Relaxed structures: Sn4SeTe3

Biaxial strain was applied to Sn4SeTe3 in the (001) plane. Positive strain is tensile. The atoms and the rest of the lattice relaxed, so that the only stress is the imposed one.

Sn4SeTe3 (P4/mmm), -1.5% biaxial strain in the (001) plane, relaxed in PBEsol (VASP):
{"group": "P4/mmm", "cell": {"a": 4.321, "c": 12.447}, "sites": [["Se", "1b", 0, 0, 0.5], ["Sn", "1c", 0.5, 0.5, 0], ["Sn", "1d", 0.5, 0.5, 0.5], ["Sn", "2g", 0, 0, 0.2596], ["Te", "1a", 0, 0, 0], ["Te", "2h", 0.5, 0.5, 0.2499]]}

Sn4SeTe3 (P4/mmm), -3% biaxial strain in the (001) plane, relaxed in PBEsol (VASP):
{"group": "P4/mmm", "cell": {"a": 4.255, "c": 12.463}, "sites": [["Se", "1b", 0, 0, 0.5], ["Sn", "1c", 0.5, 0.5, 0], ["Sn", "1d", 0.5, 0.5, 0.5], ["Sn", "2g", 0, 0, 0.26], ["Te", "1a", 0, 0, 0], ["Te", "2h", 0.5, 0.5, 0.2494]]}

Sn4SeTe3 (P4/mmm), -4.5% biaxial strain in the (001) plane, relaxed in PBEsol (VASP):
{"group": "P4/mmm", "cell": {"a": 4.189, "c": 12.477}, "sites": [["Se", "1b", 0, 0, 0.5], ["Sn", "1c", 0.5, 0.5, 0], ["Sn", "1d", 0.5, 0.5, 0.5], ["Sn", "2g", 0, 0, 0.2608], ["Te", "1a", 0, 0, 0], ["Te", "2h", 0.5, 0.5, 0.2488]]}

Sn4SeTe3 (P4/mmm), -4.5% biaxial strain in the (001) plane, other dimensions held, relaxed in PBEsol (VASP):
{"group": "P4/mmm", "cell": {"a": 4.189, "c": 12.429}, "sites": [["Se", "1b", 0, 0, 0.5], ["Sn", "1c", 0.5, 0.5, 0], ["Sn", "1d", 0.5, 0.5, 0.5], ["Sn", "2g", 0, 0, 0.2605], ["Te", "1a", 0, 0, 0], ["Te", "2h", 0.5, 0.5, 0.2488]]}
